Monoclinic BaSrPbS4 from first principles

BaSrPbS4 was built from BaSrGeS4 (P21/m) by replacing Ge by Pb.

Method
r2SCAN: meta-GGA DFT (VASP), gave the structure
G0W0@HSE06: many-body GW (VASP), at the r2SCAN geometry
PBEsol: plane-wave DFT (VASP), relaxed for itself

Computing times, on virtual CPUs of a shared AMD EPYC server
Method | k-points | One run
r2SCAN (VASP) | 4×4×3 | 3.2 min on 12 CPUs
PBEsol (VASP) | 4×4×3 | 5.1 min on 4 CPUs
SCAN+rVV10 (VASP) | 4×4×3 | 6.5 min on 6 CPUs
mBJ (VASP) | 4×4×3 | 7 min on 4 CPUs
HSE06 (VASP) | 2×2×2 | 3.8 min on 16 CPUs
M11 (VASP) | 2×2×2 | 21 min on 16 CPUs
G0W0@HSE06 (VASP) | 2×2×2 | 1.8 h on 16 CPUs
One run is the wall time to compute the 14-atom cell from scratch, at fixed geometry with those k-points, plus any analysis of its bands, orbitals and charges, which differs between methods.

A machine-learned potential finds that this structure, once disturbed, distorts and gains at least 13 meV per atom. The G0W0@HSE06 gap is rough, as its basis and k-mesh aren't fully converged. Spin-orbit coupling is left out of the properties listed below, though the crystal holds Pb. The formation energy's elemental references include the S8 molecule. Optical values are for the mean permittivity over polarisations, from direct transitions, broadened by 0.1 eV or more, and lack excitons, local fields and phonons. They have a k-mesh of their own (6×6×4), which can leave them a few per cent off. For G0W0@HSE06 they come from the transitions of r2SCAN, all moved by the difference between the direct gaps, which can jump by a few tenths of an eV where that gap changes its k-point or its bands. The onset of absorption is not the band gap. In tests on known crystals, it was typically 23% too low in PBEsol and 8% too low in r2SCAN. In tests on transparent crystals, the index at 589 nm was typically 11% too high in PBEsol and 6% too high in r2SCAN.

Properties
Property | r2SCAN | G0W0@HSE06 | PBEsol
Band gap (eV) | 1.56 | 2.78 | 1.08
Formation energy (eV/atom) | −1.454 | n/a | −1.236
Volume per atom (Å³) | 29.51 | n/a | 28.11
Onset of strong absorption (10 per μm), in eV | 2.58 | 3.32 | 2.30
Reflectance at 589 nm (%) | 20.9 | 16.2 | 23.2

In r2SCAN the gap is direct; the valence edge is mainly S p; the conduction edge is mainly S p and Pb s. M11 typically makes a semiconductor's gap 4.2 eV too wide. The hybrid M11 in the program VASP disagrees on the band gap, giving 6.60 eV.

Stability
At 0 K, the machine-learned potential PET-OMat-S finds it unstable, with imaginary vibration at the zone centre (down to 64i cm⁻¹).

Structure
Monoclinic, P21/m (No. 11), with a = 7.172 Å, b = 7.026 Å, c = 8.594 Å, β = 107.4°
S 2e (0.050, 1/4, 0.900), 2e (0.066, 1/4, 0.377), 4f (0.502, 0.513, 0.242)
Pb 2e (0.260, 1/4, 0.184)
Sr 2e (0.722, 1/4, 0.058)
Ba 2e (0.250, 3/4, 0.441)